Relaxed structures: Ca3N2

Films of Ca3N2 with (100) faces were cut to different thicknesses. Each has the bulk's composition, and bare surfaces. The in-plane lattice was held at the bulk's, and all atoms relaxed.

Ca3N2 (C2/m), relaxed in r2SCAN+rVV10:
{"group": "C2/m", "cell": {"a": 14.804, "b": 3.768, "c": 9.268, "beta": 100.44}, "sites": [["Ca", "2a", 0, 0, 0], ["Ca", "4i", 0.0298, 0, 0.6593], ["Ca", "4i", 0.1272, 0.5, 0.2789], ["Ca", "4i", 0.1723, 0.5, 0.9655], ["Ca", "4i", 0.2092, 0.5, 0.6215], ["N", "4i", 0.0308, 0.5, 0.8115], ["N", "4i", 0.1409, 0, 0.4878], ["N", "4i", 0.1825, 0, 0.1308]]}

The (100) surface of Ca3N2 (C2/m), 4.9 Å film, relaxed in HSE06:
10
Lattice="9.2982 0 0 0 3.7725 0 0 0 16.602" pbc="T T F"
Ca 6.699 1.886 6.351
N 5.345 0 6.896
Ca 0.587 1.886 7.109
N 8.655 0 7.501
Ca 4.054 1.886 7.692
Ca 6.598 0 8.91
N 1.997 1.886 9.101
Ca 0.767 0 9.493
N 5.307 1.886 9.706
Ca 3.953 0 10.251

The (100) surface of Ca3N2 (C2/m), 4.9 Å film, relaxed in PBEsol:
10
Lattice="9.2339 0 0 0 3.7406 0 0 0 16.602" pbc="T T F"
Ca 6.721 1.87 6.404
N 5.344 0 6.931
Ca 0.622 1.87 7.105
N 8.599 0 7.513
Ca 4.037 1.87 7.663
Ca 6.541 0 8.939
N 1.979 1.87 9.089
Ca 0.723 0 9.497
N 5.234 1.87 9.671
Ca 3.857 0 10.198

The (100) surface of Ca3N2 (C2/m), 4.9 Å film, relaxed in r2SCAN:
10
Lattice="9.2993 0 0 0 3.7771 0 0 0 16.602" pbc="T T F"
Ca 6.738 1.889 6.378
N 5.362 0 6.915
Ca 0.607 1.889 7.104
N 8.656 0 7.506
Ca 4.06 1.889 7.673
Ca 6.593 0 8.929
N 1.997 1.889 9.096
Ca 0.747 0 9.498
N 5.292 1.889 9.687
Ca 3.915 0 10.224

The (100) surface of Ca3N2 (C2/m), 4.9 Å film, relaxed in r2SCAN+rVV10:
10
Lattice="9.2681 0 0 0 3.7677 0 0 0 16.602" pbc="T T F"
Ca 6.732 1.884 6.39
N 5.345 0 6.922
Ca 0.62 1.884 7.101
N 8.627 0 7.502
Ca 4.047 1.884 7.666
Ca 6.57 0 8.936
N 1.99 1.884 9.1
Ca 0.73 0 9.501
N 5.273 1.884 9.68
Ca 3.885 0 10.212

The (100) surface of Ca3N2 (C2/m), 12.1 Å film, relaxed in HSE06:
25
Lattice="9.2982 0 0 0 3.7725 0 0 0 23.8897" pbc="T T F"
Ca 6.8 1.886 6.393
N 5.296 0 7.022
Ca 0.614 1.886 6.997
N 8.574 0 7.243
Ca 4.054 1.886 7.656
Ca 6.544 0 8.96
N 2.006 1.886 9.028
Ca 0.587 0 9.376
Ca 3.639 0 10.048
N 5.451 1.886 10.014
N 8.884 0 11.52
Ca 7.422 1.886 11.527
Ca 1.354 1.886 11.945
N 3.121 0 12.37
Ca 4.584 1.886 12.363
Ca 8.367 0 13.842
N 6.554 1.886 13.876
Ca 2.121 0 14.514
Ca 5.461 0 14.93
N 0.701 1.886 14.862
Ca 7.952 1.886 16.233
N 3.432 0 16.647
N 6.71 0 16.867
Ca 2.093 1.886 16.892
Ca 5.206 1.886 17.496

The (100) surface of Ca3N2 (C2/m), 12.1 Å film, relaxed in r2SCAN+rVV10:
25
Lattice="9.2681 0 0 0 3.7677 0 0 0 23.8897" pbc="T T F"
Ca 6.818 1.884 6.428
Ca 0.661 1.884 7.016
N 5.313 0 7.071
N 8.572 0 7.28
Ca 4.072 1.884 7.698
Ca 6.561 0 8.995
N 2.019 1.884 9.07
Ca 0.592 0 9.392
Ca 3.631 0 10.046
N 5.44 1.884 10.017
N 8.851 0 11.526
Ca 7.394 1.884 11.542
Ca 1.349 1.884 11.945
Ca 4.573 1.884 12.348
N 3.116 0 12.364
Ca 8.336 0 13.844
N 6.527 1.884 13.873
Ca 2.107 0 14.497
N 0.68 1.884 14.82
Ca 5.406 0 14.895
Ca 7.895 1.884 16.192
N 3.394 0 16.61
N 6.654 0 16.819
Ca 2.037 1.884 16.873
Ca 5.148 1.884 17.462

The (100) surface of Ca3N2 (C2/m), 19.4 Å film, relaxed in HSE06:
40
Lattice="9.2982 0 0 0 3.7725 0 0 0 31.1775" pbc="T T F"
Ca 6.817 1.886 6.391
N 5.306 0 7.031
Ca 0.628 1.886 6.959
N 8.582 0 7.207
Ca 4.06 1.886 7.64
Ca 6.553 0 8.97
N 2.005 1.886 8.991
Ca 0.58 0 9.335
Ca 3.636 0 10.022
N 5.45 1.886 10.03
N 8.81 0 11.444
Ca 7.383 1.886 11.519
Ca 1.317 1.886 11.915
N 3.104 0 12.323
Ca 4.552 1.886 12.371
Ca 8.412 0 13.771
N 6.493 1.886 14.002
Ca 2.134 0 14.436
N 0.63 1.886 14.609
Ca 5.46 0 15.01
Ca 7.899 1.886 16.168
N 3.431 0 16.569
Ca 1.927 1.886 16.742
N 6.866 0 17.176
Ca 4.947 1.886 17.407
Ca 8.807 0 18.807
N 0.957 1.886 18.855
Ca 2.744 0 19.262
Ca 5.977 0 19.658
N 4.55 1.886 19.734
N 7.91 0 21.148
Ca 0.425 1.886 21.155
Ca 3.481 1.886 21.843
N 2.056 0 22.186
Ca 6.807 1.886 22.207
Ca 0.001 0 23.538
N 4.777 1.886 23.971
N 8.053 1.886 24.147
Ca 3.433 0 24.218
Ca 6.543 0 24.786

The (100) surface of Ca3N2 (C2/m), 19.4 Å film, relaxed in PBEsol:
40
Lattice="9.2339 0 0 0 3.7406 0 0 0 31.1775" pbc="T T F"
Ca 6.793 1.87 6.466
Ca 0.649 1.87 7.005
N 5.287 0 7.114
N 8.523 0 7.269
Ca 4.033 1.87 7.7
Ca 6.508 0 9.034
N 1.981 1.87 9.043
Ca 0.552 0 9.375
Ca 3.589 0 10.049
N 5.386 1.87 10.066
N 8.736 0 11.482
Ca 7.311 1.87 11.563
Ca 1.293 1.87 11.937
N 3.061 0 12.334
Ca 4.508 1.87 12.392
Ca 8.349 0 13.792
N 6.45 1.87 14.02
Ca 2.122 0 14.445
N 0.622 1.87 14.605
Ca 5.416 0 15.018
Ca 7.851 1.87 16.159
N 3.411 0 16.573
Ca 1.911 1.87 16.732
N 6.817 0 17.157
Ca 4.917 1.87 17.385
Ca 8.759 0 18.786
N 0.972 1.87 18.844
Ca 2.74 0 19.24
Ca 5.956 0 19.615
N 4.531 1.87 19.695
N 7.881 0 21.111
Ca 0.444 1.87 21.128
Ca 3.481 1.87 21.802
N 2.052 0 22.134
Ca 6.759 1.87 22.143
Ca 0 0 23.478
N 4.744 1.87 23.909
N 7.98 1.87 24.063
Ca 3.385 0 24.172
Ca 6.473 0 24.711

The (100) surface of Ca3N2 (C2/m), 19.4 Å film, relaxed in r2SCAN:
40
Lattice="9.2993 0 0 0 3.7771 0 0 0 31.1775" pbc="T T F"
Ca 6.833 1.889 6.425
Ca 0.647 1.889 6.98
N 5.321 0 7.077
N 8.59 0 7.244
Ca 4.073 1.889 7.68
Ca 6.567 0 9.008
N 2.006 1.889 9.029
Ca 0.576 0 9.355
Ca 3.63 0 10.032
N 5.442 1.889 10.045
N 8.8 0 11.463
Ca 7.373 1.889 11.55
Ca 1.312 1.889 11.924
N 3.099 0 12.329
Ca 4.548 1.889 12.377
Ca 8.411 0 13.787
N 6.494 1.889 14.013
Ca 2.133 0 14.442
N 0.629 1.889 14.603
Ca 5.457 0 15.013
Ca 7.904 1.889 16.164
N 3.433 0 16.575
Ca 1.928 1.889 16.735
N 6.867 0 17.164
Ca 4.95 1.889 17.391
Ca 8.813 0 18.8
N 0.963 1.889 18.848
Ca 2.75 0 19.254
Ca 5.988 0 19.627
N 4.561 1.889 19.715
N 7.919 0 21.132
Ca 0.432 1.889 21.146
Ca 3.486 1.889 21.823
N 2.056 0 22.149
Ca 6.794 1.889 22.169
Ca 9.288 0 23.497
N 4.771 1.889 23.933
N 8.04 1.889 24.101
Ca 3.415 0 24.197
Ca 6.528 0 24.752

The (100) surface of Ca3N2 (C2/m), 19.4 Å film, relaxed in r2SCAN+rVV10:
40
Lattice="9.2681 0 0 0 3.7677 0 0 0 31.1775" pbc="T T F"
Ca 6.826 1.884 6.455
Ca 0.667 1.884 7.004
N 5.315 0 7.111
N 8.573 0 7.271
Ca 4.07 1.884 7.712
Ca 6.563 0 9.038
N 2.009 1.884 9.062
Ca 0.578 0 9.377
Ca 3.624 0 10.048
N 5.43 1.884 10.063
N 8.771 0 11.476
Ca 7.348 1.884 11.571
Ca 1.31 1.884 11.932
N 3.09 0 12.341
Ca 4.536 1.884 12.389
Ca 8.38 0 13.797
N 6.474 1.884 14.02
Ca 2.126 0 14.447
N 0.624 1.884 14.605
Ca 5.433 0 15.014
Ca 7.883 1.884 16.164
N 3.424 0 16.573
Ca 1.922 1.884 16.73
N 6.842 0 17.158
Ca 4.936 1.884 17.38
Ca 8.78 0 18.788
N 0.957 1.884 18.836
Ca 2.738 0 19.245
Ca 5.968 0 19.607
N 4.545 1.884 19.702
N 7.886 0 21.115
Ca 0.424 1.884 21.13
Ca 3.47 1.884 21.8
N 2.039 0 22.115
Ca 6.753 1.884 22.139
Ca 9.246 0 23.465
N 4.743 1.884 23.907
N 8.001 1.884 24.067
Ca 3.381 0 24.174
Ca 6.49 0 24.723
